MnNbS4 (P-6m2)

This crystal was built from FeNbS4 (P-6m2; itself made from MoS2 by substitution) by replacing Fe by Mn.

How was it computed?
VASP relaxed the cell in PBE+D3(BJ), with PBE PAW potentials (S, Mn_pv, Nb_sv), a 500 eV cutoff, Gaussian smearing of 0.1 eV. That geometry also served for r2SCAN (Quantum ESPRESSO).

Computing times, on virtual CPUs of a shared server
Method | k-points | One run
PBE+D3(BJ) (VASP) | 12×12×3 | not given
r2SCAN (Quantum ESPRESSO) | 12×12×3 | 13 min on 4 CPUs
One run is the wall time to compute the 6-atom cell from scratch, at fixed geometry with those k-points, plus any analysis of its bands, orbitals and charges, which differs between methods.

The density of states is a broadened average over interpolated bands, and can be 20% or more from the value at the Fermi level itself. The formation energy's elemental references include antiferromagnetic fcc Mn and the S8 molecule. Bulk MnNbS4 was computed with parallel spins. At its relaxed geometry under PBE+D3(BJ), the lower of two antiparallel starts ends about 100 meV per magnetic atom lower, so the moment, gap and stability given are not the ground state's.

What does the calculation predict?
Property | Method and value
Formation energy (eV/atom) | PBE+D3(BJ) gives −0.856
Spin moment per atom (μB) | PBE+D3(BJ) gives 0.18, r2SCAN gives 0.57
Volume per atom (Å³) | PBE+D3(BJ) gives 17.04
Density of states at E_F (states/eV per atom) | PBE+D3(BJ) gives 0.70, r2SCAN gives 0.39

It has no band gap in PBE+D3(BJ), and the states at the Fermi level are mainly Mn d, Nb d and S p.

Where are the atoms?
data_MnNbS4
_symmetry_space_group_name_H-M 'P-6m2'
_symmetry_Int_Tables_number 187
_cell_length_a 3.198
_cell_length_b 3.198
_cell_length_c 11.537
_cell_angle_alpha 90
_cell_angle_beta 90
_cell_angle_gamma 120
loop_
_atom_site_label
_atom_site_fract_x
_atom_site_fract_y
_atom_site_fract_z
S1 0.6667 0.3333 0.3612
S2 0.3333 0.6667 0.1183
Mn1 0.6667 0.3333 0
Nb1 0.3333 0.6667 0.5